Relaxed structures: Ba2MgBi2

In Ba2MgBi2, every Mg atom was replaced by Cd or Sn. Each began in the structure of Ba2MgBi2, and the atoms and the lattice relaxed within its symmetry.

Ba2CdBi2 (Cmc21), relaxed in r2SCAN (VASP):
{"group": "Cmc2_1", "cell": {"a": 5.026, "b": 18.742, "c": 8.554}, "sites": [["Ba", "4a", 0, 0.0292, 0.4972], ["Ba", "4a", 0, 0.2063, 0.831], ["Bi", "4a", 0, 0.1696, 0.2346], ["Bi", "4a", 0, 0.4338, 0.2881], ["Cd", "4a", 0, 0.4093, 0.6507]]}

Ba2SnBi2 (Cmc21), relaxed in r2SCAN (VASP):
{"group": "Cmc2_1", "cell": {"a": 4.737, "b": 22.708, "c": 7.541}, "sites": [["Ba", "4a", 0, 0.035, 0.4643], ["Ba", "4a", 0, 0.1947, 0.7942], ["Bi", "4a", 0, 0.186, 0.273], ["Bi", "4a", 0, 0.4212, 0.2948], ["Sn", "4a", 0, 0.392, 0.6752]]}

Ba2CdBi2 (Cmc21), held on the lattice of Ba2MgBi2, relaxed in r2SCAN (VASP):
{"group": "Cmc2_1", "cell": {"a": 5.006, "b": 18.731, "c": 8.634}, "sites": [["Ba", "4a", 0, 0.0301, 0.4968], ["Ba", "4a", 0, 0.2062, 0.8333], ["Bi", "4a", 0, 0.1696, 0.2328], ["Bi", "4a", 0, 0.4341, 0.2887], ["Cd", "4a", 0, 0.4096, 0.6499]]}

Ba2CdBi2 (Cmc21), held on the lattice of Ba2MgBi2, relaxed in PBEsol (VASP):
{"group": "Cmc2_1", "cell": {"a": 4.965, "b": 18.459, "c": 8.485}, "sites": [["Ba", "4a", 0, 0.0294, 0.4972], ["Ba", "4a", 0, 0.2069, 0.8319], ["Bi", "4a", 0, 0.1699, 0.2336], ["Bi", "4a", 0, 0.4332, 0.288], ["Cd", "4a", 0, 0.4099, 0.6508]]}
